Relaxed structures: Sr2Ca6Ir

In Sr2Ca6Ir, one Ca atom in 24 was replaced by Zr or La. All runs used one cell of 36 atoms, in which the atoms and the lattice relaxed.

Sr2Ca6Ir (Fm-3m), relaxed in HSE06:
{"group": "Fm-3m", "cell": {"a": 11.499}, "sites": [["Ca", "24e", 0, 0, 0.2416], ["Ir", "4a", 0, 0, 0], ["Sr", "8c", 0.25, 0.25, 0.25]]}

Zr substituting for Ca in Sr2Ca6Ir (Fm-3m), 1 in 24, relaxed in r2SCAN:
{"group": "P4mm", "cell": {"a": 11.348, "c": 11.372}, "sites": [["Ca", "1a", 0, 0, 0.2416], ["Ca", "1a", 0, 0, 0.7557], ["Ca", "1b", 0.5, 0.5, 0.7634], ["Ca", "2c", 0, 0.5, 0.2572], ["Ca", "2c", 0, 0.5, 0.7417], ["Ca", "4e", 0, 0.243, 0.0024], ["Ca", "4e", 0, 0.2568, 0.4972], ["Ca", "4f", 0.2471, 0.5, 0.4951], ["Ca", "4f", 0.2529, 0.5, 0.0048], ["Ir", "1a", 0, 0, 0.9987], ["Ir", "1b", 0.5, 0.5, 0.0167], ["Ir", "2c", 0, 0.5, 0.4987], ["Sr", "4d", 0.2511, 0.2511, 0.7502], ["Sr", "4d", 0.2607, 0.2607, 0.2498], ["Zr", "1b", 0.5, 0.5, 0.2308]]}

Zr substituting for Ca in Sr2Ca6Ir (Fm-3m), 1 in 24, relaxed in PBEsol:
{"group": "P4mm", "cell": {"a": 11.146, "c": 11.153}, "sites": [["Ca", "1a", 0, 0, 0.2429], ["Ca", "1a", 0, 0, 0.7535], ["Ca", "1b", 0.5, 0.5, 0.7623], ["Ca", "2c", 0, 0.5, 0.2552], ["Ca", "2c", 0, 0.5, 0.7436], ["Ca", "4e", 0, 0.2446, 0.002], ["Ca", "4e", 0, 0.2553, 0.497], ["Ca", "4f", 0.2487, 0.5, 0.4951], ["Ca", "4f", 0.2523, 0.5, 0.0049], ["Ir", "1a", 0, 0, 0.9983], ["Ir", "1b", 0.5, 0.5, 0.0168], ["Ir", "2c", 0, 0.5, 0.4987], ["Sr", "4d", 0.2511, 0.2511, 0.7499], ["Sr", "4d", 0.2604, 0.2604, 0.2498], ["Zr", "1b", 0.5, 0.5, 0.236]]}

Zr substituting for Ca in Sr2Ca6Ir (Fm-3m), 1 in 24, relaxed in HSE06:
{"group": "P4mm", "cell": {"a": 11.402, "c": 11.452}, "sites": [["Ca", "1a", 0, 0, 0.2407], ["Ca", "1a", 0, 0, 0.7565], ["Ca", "1b", 0.5, 0.5, 0.7634], ["Ca", "2c", 0, 0.5, 0.2584], ["Ca", "2c", 0, 0.5, 0.7414], ["Ca", "4e", 0, 0.2427, 0.0026], ["Ca", "4e", 0, 0.2573, 0.4971], ["Ca", "4f", 0.2466, 0.5, 0.4948], ["Ca", "4f", 0.2528, 0.5, 0.0053], ["Ir", "1a", 0, 0, 0.9988], ["Ir", "1b", 0.5, 0.5, 0.0169], ["Ir", "2c", 0, 0.5, 0.4992], ["Sr", "4d", 0.2514, 0.2514, 0.7502], ["Sr", "4d", 0.2613, 0.2613, 0.2497], ["Zr", "1b", 0.5, 0.5, 0.2271]]}

La substituting for Ca in Sr2Ca6Ir (Fm-3m), 1 in 24, relaxed in r2SCAN:
{"group": "P4mm", "cell": {"a": 11.452, "c": 11.408}, "sites": [["Ca", "1a", 0, 0, 0.242], ["Ca", "1a", 0, 0, 0.7565], ["Ca", "1b", 0.5, 0.5, 0.7616], ["Ca", "2c", 0, 0.5, 0.2579], ["Ca", "2c", 0, 0.5, 0.7425], ["Ca", "4e", 0, 0.2416, 0.9993], ["Ca", "4e", 0, 0.2578, 0.4998], ["Ca", "4f", 0.2422, 0.5, 0.4988], ["Ca", "4f", 0.253, 0.5, 0.0005], ["Ir", "1a", 0, 0, 0.9993], ["Ir", "1b", 0.5, 0.5, 0.0129], ["Ir", "2c", 0, 0.5, 0.5002], ["La", "1b", 0.5, 0.5, 0.2375], ["Sr", "4d", 0.2498, 0.2498, 0.2494], ["Sr", "4d", 0.2504, 0.2504, 0.7494]]}

La substituting for Ca in Sr2Ca6Ir (Fm-3m), 1 in 24, relaxed in PBEsol:
{"group": "P4mm", "cell": {"a": 11.243, "c": 11.193}, "sites": [["Ca", "1a", 0, 0, 0.2438], ["Ca", "1a", 0, 0, 0.7551], ["Ca", "1b", 0.5, 0.5, 0.7596], ["Ca", "2c", 0, 0.5, 0.256], ["Ca", "2c", 0, 0.5, 0.7441], ["Ca", "4e", 0, 0.2431, 0.9991], ["Ca", "4e", 0, 0.2563, 0.4999], ["Ca", "4f", 0.2439, 0.5, 0.4985], ["Ca", "4f", 0.2522, 0.5, 0.0009], ["Ir", "1a", 0, 0, 0.9996], ["Ir", "1b", 0.5, 0.5, 0.0123], ["Ir", "2c", 0, 0.5, 0.5], ["La", "1b", 0.5, 0.5, 0.2411], ["Sr", "4d", 0.25, 0.25, 0.2494], ["Sr", "4d", 0.2504, 0.2504, 0.7494]]}

La substituting for Ca in Sr2Ca6Ir (Fm-3m), 1 in 24, relaxed in HSE06:
{"group": "P4mm", "cell": {"a": 11.521, "c": 11.453}, "sites": [["Ca", "1a", 0, 0, 0.2415], ["Ca", "1a", 0, 0, 0.7567], ["Ca", "1b", 0.5, 0.5, 0.7617], ["Ca", "2c", 0, 0.5, 0.2582], ["Ca", "2c", 0, 0.5, 0.7425], ["Ca", "4e", 0, 0.241, 0.9992], ["Ca", "4e", 0, 0.2585, 0.4998], ["Ca", "4f", 0.2416, 0.5, 0.4979], ["Ca", "4f", 0.2538, 0.5, 0.0015], ["Ir", "1a", 0, 0, 0.999], ["Ir", "1b", 0.5, 0.5, 0.0123], ["Ir", "2c", 0, 0.5, 0.5004], ["La", "1b", 0.5, 0.5, 0.2364], ["Sr", "4d", 0.2497, 0.2497, 0.2496], ["Sr", "4d", 0.2508, 0.2508, 0.7494]]}
